Relaxed structures: ScAg3C

In ScAg3C, every Ag atom was replaced by Ga, Cd or Hg. Each began in the structure of ScAg3C, and the atoms and the lattice relaxed within its symmetry.

ScCd3C (Pm-3m), held on the lattice of ScAg3C, relaxed in LDA (VASP):
{"group": "Pm-3m", "cell": {"a": 4.257}, "sites": [["C", "1b", 0.5, 0.5, 0.5], ["Cd", "3c", 0, 0.5, 0.5], ["Sc", "1a", 0, 0, 0]]}
